Relaxed structures: Ti2S2SeTe

In Ti2S2SeTe, every Ti atom was replaced by Ge or Sn. Each began in the structure of Ti2S2SeTe, and the atoms and the lattice relaxed within its symmetry.

Ti2S2SeTe (P3m1), relaxed in vdW-DF3-opt2 (Quantum ESPRESSO):
{"group": "P3m1", "cell": {"a": 3.487, "c": 12.07}, "sites": [["S", "1a", 0, 0, 0.392], ["S", "1c", "2/3", "1/3", 0.6222], ["Se", "1a", 0, 0, 0.8576], ["Te", "1c", "2/3", "1/3", 0.1398], ["Ti", "1b", "1/3", "2/3", 0.5071], ["Ti", "1b", "1/3", "2/3", 0.9813]]}

Ge2S2SeTe (P3m1), relaxed in r2SCAN+rVV10 (our DFT code):
{"group": "P3m1", "cell": {"a": 3.521, "c": 12.519}, "sites": [["Ge", "1b", "1/3", "2/3", 0.5075], ["Ge", "1b", "1/3", "2/3", 0.9779], ["S", "1a", 0, 0, 0.3984], ["S", "1c", "2/3", "1/3", 0.6161], ["Se", "1a", 0, 0, 0.8606], ["Te", "1c", "2/3", "1/3", 0.1395]]}

Ge2S2SeTe (P3m1), relaxed in rVV10 (our DFT code):
{"group": "P3m1", "cell": {"a": 3.576, "c": 12.66}, "sites": [["Ge", "1b", "1/3", "2/3", 0.5085], ["Ge", "1b", "1/3", "2/3", 0.9679], ["S", "1a", 0, 0, 0.3971], ["S", "1c", "2/3", "1/3", 0.6193], ["Se", "1a", 0, 0, 0.85], ["Te", "1c", "2/3", "1/3", 0.1573]]}

Ge2S2SeTe (P3m1), relaxed in LDA (VASP):
{"group": "P3m1", "cell": {"a": 3.464, "c": 12.047}, "sites": [["Ge", "1b", "1/3", "2/3", 0.5072], ["Ge", "1b", "1/3", "2/3", 0.9744], ["S", "1a", 0, 0, 0.3921], ["S", "1c", "2/3", "1/3", 0.6213], ["Se", "1a", 0, 0, 0.8512], ["Te", "1c", "2/3", "1/3", 0.1537]]}

Ge2S2SeTe (P3m1), relaxed in vdW-DF3-opt2 (Quantum ESPRESSO):
{"group": "P3m1", "cell": {"a": 3.513, "c": 12.431}, "sites": [["Ge", "1b", "1/3", "2/3", 0.5072], ["Ge", "1b", "1/3", "2/3", 0.9722], ["S", "1a", 0, 0, 0.3944], ["S", "1c", "2/3", "1/3", 0.6191], ["Se", "1a", 0, 0, 0.8522], ["Te", "1c", "2/3", "1/3", 0.155]]}

Sn2S2SeTe (P3m1), relaxed in LDA (VASP):
{"group": "P3m1", "cell": {"a": 3.756, "c": 11.952}, "sites": [["S", "1a", 0, 0, 0.3869], ["S", "1c", "2/3", "1/3", 0.628], ["Se", "1a", 0, 0, 0.8494], ["Sn", "1b", "1/3", "2/3", 0.5079], ["Sn", "1b", "1/3", "2/3", 0.9827], ["Te", "1c", "2/3", "1/3", 0.1451]]}

Sn2S2SeTe (P3m1), relaxed in vdW-DF3-opt2 (Quantum ESPRESSO):
{"group": "P3m1", "cell": {"a": 3.814, "c": 12.262}, "sites": [["S", "1a", 0, 0, 0.3881], ["S", "1c", "2/3", "1/3", 0.6255], ["Se", "1a", 0, 0, 0.8522], ["Sn", "1b", "1/3", "2/3", 0.5073], ["Sn", "1b", "1/3", "2/3", 0.9835], ["Te", "1c", "2/3", "1/3", 0.1435]]}

Sn2S2SeTe (P3m1), relaxed in r2SCAN+rVV10+SOC (our DFT code):
{"group": "P3m1", "cell": {"a": 3.806, "c": 12.485}, "sites": [["S", "1a", 0, 0, 0.3925], ["S", "1c", "2/3", "1/3", 0.62], ["Se", "1a", 0, 0, 0.8589], ["Sn", "1b", "1/3", "2/3", 0.5066], ["Sn", "1b", "1/3", "2/3", 0.9857], ["Te", "1c", "2/3", "1/3", 0.1363]]}

Sn2S2SeTe (P3m1), held on the lattice of Ti2S2SeTe, relaxed in r2SCAN+rVV10 (our DFT code):
{"group": "P3m1", "cell": {"a": 3.516, "c": 12.221}, "sites": [["S", "1a", 0, 0, 0.3828], ["S", "1c", "2/3", "1/3", 0.6303], ["Se", "1a", 0, 0, 0.8447], ["Sn", "1b", "1/3", "2/3", 0.5071], ["Sn", "1b", "1/3", "2/3", 0.9805], ["Te", "1c", "2/3", "1/3", 0.1547]]}

Sn2S2SeTe (P3m1), held on the lattice of Ti2S2SeTe, relaxed in rVV10 (our DFT code):
{"group": "P3m1", "cell": {"a": 3.548, "c": 12.224}, "sites": [["S", "1a", 0, 0, 0.3798], ["S", "1c", "2/3", "1/3", 0.6342], ["Se", "1a", 0, 0, 0.8372], ["Sn", "1b", "1/3", "2/3", 0.5079], ["Sn", "1b", "1/3", "2/3", 0.9769], ["Te", "1c", "2/3", "1/3", 0.164]]}

Sn2S2SeTe (P3m1), held on the lattice of Ti2S2SeTe, relaxed in LDA (VASP):
{"group": "P3m1", "cell": {"a": 3.415, "c": 11.748}, "sites": [["S", "1a", 0, 0, 0.3736], ["S", "1c", "2/3", "1/3", 0.6395], ["Se", "1a", 0, 0, 0.8329], ["Sn", "1b", "1/3", "2/3", 0.5078], ["Sn", "1b", "1/3", "2/3", 0.9778], ["Te", "1c", "2/3", "1/3", 0.1684]]}

Sn2S2SeTe (P3m1), held on the lattice of Ti2S2SeTe, relaxed in vdW-DF3-opt2 (Quantum ESPRESSO):
{"group": "P3m1", "cell": {"a": 3.487, "c": 12.07}, "sites": [["S", "1a", 0, 0, 0.3771], ["S", "1c", "2/3", "1/3", 0.6358], ["Se", "1a", 0, 0, 0.8363], ["Sn", "1b", "1/3", "2/3", 0.5075], ["Sn", "1b", "1/3", "2/3", 0.9777], ["Te", "1c", "2/3", "1/3", 0.1656]]}
